Relaxed structures: Y4AsP2Se

In Y4AsP2Se, one Se atom in 4 was replaced by S or Te. All runs used one cell of 32 atoms, in which the atoms and the lattice relaxed.

S substituting for Se in Y4AsP2Se (P2/m), 1 in 4, relaxed in r2SCAN:
{"group": "C2/m", "cell": {"a": 13.998, "b": 16.168, "c": 8.104, "beta": 125.21}, "sites": [["As", "8j", 0.2499, 0.1249, 0.0002], ["P", "2c", 0, 0, 0.5], ["P", "2d", 0, 0.5, 0.5], ["P", "4h", 0, 0.2486, 0.5], ["P", "8j", 0.2497, 0.1249, 0.4993], ["S", "2a", 0, 0, 0], ["Se", "2b", 0, 0.5, 0], ["Se", "4g", 0, 0.2499, 0], ["Y", "4i", 0.2448, 0, 0.7403], ["Y", "4i", 0.2482, 0.5, 0.744], ["Y", "8j", 0.0023, 0.1229, 0.26], ["Y", "8j", 0.0024, 0.3747, 0.265], ["Y", "8j", 0.2444, 0.2497, 0.7399]]}

S substituting for Se in Y4AsP2Se (P2/m), 1 in 4, relaxed in PBEsol:
{"group": "C2/m", "cell": {"a": 13.82, "b": 15.964, "c": 8.0, "beta": 125.21}, "sites": [["As", "8j", 0.2499, 0.125, 0.0002], ["P", "2c", 0, 0, 0.5], ["P", "2d", 0, 0.5, 0.5], ["P", "4h", 0, 0.2483, 0.5], ["P", "8j", 0.2498, 0.1249, 0.4993], ["S", "2a", 0, 0, 0], ["Se", "2b", 0, 0.5, 0], ["Se", "4g", 0, 0.2499, 0], ["Y", "4i", 0.2452, 0, 0.7404], ["Y", "4i", 0.2487, 0.5, 0.7442], ["Y", "8j", 0.0024, 0.1228, 0.2591], ["Y", "8j", 0.0026, 0.3746, 0.2645], ["Y", "8j", 0.2448, 0.2497, 0.74]]}

S substituting for Se in Y4AsP2Se (P2/m), 1 in 4, relaxed in HSE06:
{"group": "C2/m", "cell": {"a": 13.954, "b": 16.119, "c": 8.079, "beta": 125.21}, "sites": [["As", "8j", 0.2499, 0.1249, 0.0002], ["P", "2c", 0, 0, 0.5], ["P", "2d", 0, 0.5, 0.5], ["P", "4h", 0, 0.2485, 0.5], ["P", "8j", 0.2497, 0.1249, 0.4992], ["S", "2a", 0, 0, 0], ["Se", "2b", 0, 0.5, 0], ["Se", "4g", 0, 0.2499, 0], ["Y", "4i", 0.2447, 0, 0.7401], ["Y", "4i", 0.2482, 0.5, 0.7438], ["Y", "8j", 0.0023, 0.1229, 0.2601], ["Y", "8j", 0.0025, 0.3747, 0.2652], ["Y", "8j", 0.2443, 0.2497, 0.7397]]}

Te substituting for Se in Y4AsP2Se (P2/m), 1 in 4, relaxed in r2SCAN:
{"group": "C2/m", "cell": {"a": 14.092, "b": 16.256, "c": 8.168, "beta": 125.21}, "sites": [["As", "8j", 0.2497, 0.3748, 0.0004], ["P", "2c", 0, 0, 0.5], ["P", "2d", 0, 0.5, 0.5], ["P", "4h", 0, 0.2527, 0.5], ["P", "8j", 0.2495, 0.3747, 0.4985], ["Se", "2b", 0, 0.5, 0], ["Se", "4g", 0, 0.2504, 0], ["Te", "2a", 0, 0, 0], ["Y", "4i", 0.2388, 0.5, 0.734], ["Y", "4i", 0.2444, 0, 0.7401], ["Y", "8j", 0.0022, 0.3755, 0.2624], ["Y", "8j", 0.0025, 0.1286, 0.2708], ["Y", "8j", 0.2454, 0.2505, 0.741]]}

Te substituting for Se in Y4AsP2Se (P2/m), 1 in 4, relaxed in PBEsol:
{"group": "C2/m", "cell": {"a": 13.911, "b": 16.049, "c": 8.064, "beta": 125.2}, "sites": [["As", "8j", 0.2498, 0.3749, 0.0005], ["P", "2c", 0, 0, 0.5], ["P", "2d", 0, 0.5, 0.5], ["P", "4h", 0, 0.253, 0.5], ["P", "8j", 0.2496, 0.3748, 0.4987], ["Se", "2b", 0, 0.5, 0], ["Se", "4g", 0, 0.2503, 0], ["Te", "2a", 0, 0, 0], ["Y", "4i", 0.2391, 0.5, 0.7339], ["Y", "4i", 0.2448, 0, 0.7401], ["Y", "8j", 0.0024, 0.3757, 0.2616], ["Y", "8j", 0.0027, 0.1288, 0.2705], ["Y", "8j", 0.2457, 0.2505, 0.741]]}

Te substituting for Se in Y4AsP2Se (P2/m), 1 in 4, relaxed in HSE06:
{"group": "C2/m", "cell": {"a": 14.047, "b": 16.205, "c": 8.142, "beta": 125.2}, "sites": [["As", "8j", 0.2498, 0.3749, 0.0005], ["P", "2c", 0, 0, 0.5], ["P", "2d", 0, 0.5, 0.5], ["P", "4h", 0, 0.2528, 0.5], ["P", "8j", 0.2495, 0.3747, 0.4986], ["Se", "2b", 0, 0.5, 0], ["Se", "4g", 0, 0.2503, 0], ["Te", "2a", 0, 0, 0], ["Y", "4i", 0.2388, 0.5, 0.7338], ["Y", "4i", 0.2444, 0, 0.7398], ["Y", "8j", 0.0023, 0.3755, 0.2624], ["Y", "8j", 0.0026, 0.1286, 0.2708], ["Y", "8j", 0.2453, 0.2505, 0.7408]]}
